Relaxed structures: RhCo7

A uniaxial stress strained RhCo7 along [001]. Positive strain is tensile. Indices refer to the conventional cell of the ordered crystal (C2/m). On the cubic axes of the simpler crystal in which Co and Rh aren't told apart, [001] is of the type <211>. The atoms and the rest of the lattice relaxed, so that the only stress is the imposed one.

RhCo7 (C2/m), -2% uniaxial strain along [001], spin-polarized, relaxed in PBEsol (VASP):
{"group": "C2/m", "cell": {"a": 8.608, "b": 5.029, "c": 4.217, "beta": 108.53}, "sites": [["Co", "2b", 0, 0.5, 0], ["Co", "4e", 0.25, 0.25, 0], ["Co", "4h", 0, 0.2601, 0.5], ["Co", "4i", 0.247, 0.5, 0.4917], ["Rh", "2a", 0, 0, 0]]}

RhCo7 (C2/m), -1% uniaxial strain along [001], spin-polarized, relaxed in PBEsol (VASP):
{"group": "C2/m", "cell": {"a": 8.623, "b": 5.005, "c": 4.26, "beta": 109.1}, "sites": [["Co", "2b", 0, 0.5, 0], ["Co", "4e", 0.25, 0.25, 0], ["Co", "4h", 0, 0.2591, 0.5], ["Co", "4i", 0.2467, 0.5, 0.4914], ["Rh", "2a", 0, 0, 0]]}

RhCo7 (C2/m), +1% uniaxial strain along [001], spin-polarized, relaxed in PBEsol (VASP):
{"group": "C2/m", "cell": {"a": 8.647, "b": 4.966, "c": 4.346, "beta": 110.14}, "sites": [["Co", "2b", 0, 0.5, 0], ["Co", "4e", 0.25, 0.25, 0], ["Co", "4h", 0, 0.2572, 0.5], ["Co", "4i", 0.2463, 0.5, 0.4907], ["Rh", "2a", 0, 0, 0]]}

RhCo7 (C2/m), +2% uniaxial strain along [001], spin-polarized, relaxed in PBEsol (VASP):
{"group": "C2/m", "cell": {"a": 8.657, "b": 4.948, "c": 4.389, "beta": 110.63}, "sites": [["Co", "2b", 0, 0.5, 0], ["Co", "4e", 0.25, 0.25, 0], ["Co", "4h", 0, 0.2565, 0.5], ["Co", "4i", 0.2461, 0.5, 0.4902], ["Rh", "2a", 0, 0, 0]]}

RhCo7 (C2/m), +2% uniaxial strain along [001], other dimensions held, spin-polarized, relaxed in PBEsol (VASP):
{"group": "C2/m", "cell": {"a": 8.656, "b": 4.984, "c": 4.389, "beta": 109.99}, "sites": [["Co", "2b", 0, 0.5, 0], ["Co", "4e", 0.25, 0.25, 0], ["Co", "4h", 0, 0.2569, 0.5], ["Co", "4i", 0.2465, 0.5, 0.4908], ["Rh", "2a", 0, 0, 0]]}
